C14H26PdO6 (P-1)

C14H26PdO6 was derived from C14H26NiO6 (P-1) by replacing Ni by Pd.

We optimised the atoms and lattice with plane-wave r2SCAN+rVV10 in our DFT code, keeping the symmetry. We then ran the hybrid HSE06 (VASP) on the result.

Computing times, on virtual CPUs of a shared AMD EPYC server
Method | k-points | One run
r2SCAN+rVV10 (our DFT code) | 4×3×2 | 37 s on 2 CPUs
r2SCAN+rVV10 (VASP) | 4×3×2 | not given
r2SCAN (our DFT code) | 4×3×2 | 39 s on 1 CPU
HISS (our DFT code) | 3×2×2 | 2.1 min on 1 CPU
HSE06 (VASP) | 3×2×2 | not given
One run is the wall time to compute the 47-atom cell from scratch, at fixed geometry with those k-points, plus any analysis of its bands, orbitals and charges, which differs between methods. Semilocal runs correct the energies, forces and stresses of HISS (our DFT code) and HSE06 (VASP) for a coarse k-mesh, and a single run's time leaves them out.

An atom moved by 1.3 Å as the cell relaxed, so its bonds may not be those that it was built with. The cell's proportions changed by 26% as it relaxed. The formation energy's elemental references include diamond-cubic C. The HSE06 k-mesh is coarse, which can put its gap about 0.05 eV off.

The crystal is triclinic, P-1 (No. 2), with a = 5.251 Å, b = 9.047 Å, c = 9.276 Å, α = 68.6°, β = 74.7°, γ = 82.6°. Its sites are H 2i (0.396, 0.216, 0.067), 2i (0.732, 0.529, 0.054), 2i (0.606, 0.496, 0.257), 2i (0.079, 0.587, 0.806), 2i (0.083, 0.534, 0.342), 2i (0.744, 0.185, 0.534), 2i (0.461, 0.240, 0.658), 2i (0.309, 0.613, 0.475), 2i (0.576, 0.026, 0.259), 2i (0.700, 0.183, 0.287), 2i (0.286, 0.079, 0.500), 2i (0.238, 0.279, 0.380), 2i (0.114, 0.122, 0.348); C 2i (0.788, 0.516, 0.162), 2i (0.089, 0.337, 0.851), 2i (0.059, 0.652, 0.258), 2i (0.181, 0.775, 0.268), 2i (0.329, 0.737, 0.396), 2i (0.533, 0.148, 0.258), 2i (0.278, 0.157, 0.379); O 2i (0.140, 0.209, 0.960), 2i (0.181, 0.920, 0.179), 2i (0.525, 0.253, 0.103); Pd 1a (0, 0, 0).

Band gap (eV): r2SCAN+rVV10 gives 2.81, HSE06 gives 4.06
Formation energy (eV/atom): r2SCAN+rVV10 gives −0.370
Volume per atom (Å³): r2SCAN+rVV10 gives 8.41

In r2SCAN+rVV10 the gap is nearly direct; the valence edge is mainly Pd d and O p; the conduction edge is mainly Pd d and O p. PBEsol+DMFT in the program w2dynamics has no result, as its self-consistent loop didn't settle.

At 0 K, rVV10 in our DFT code finds no imaginary vibration at the zone centre.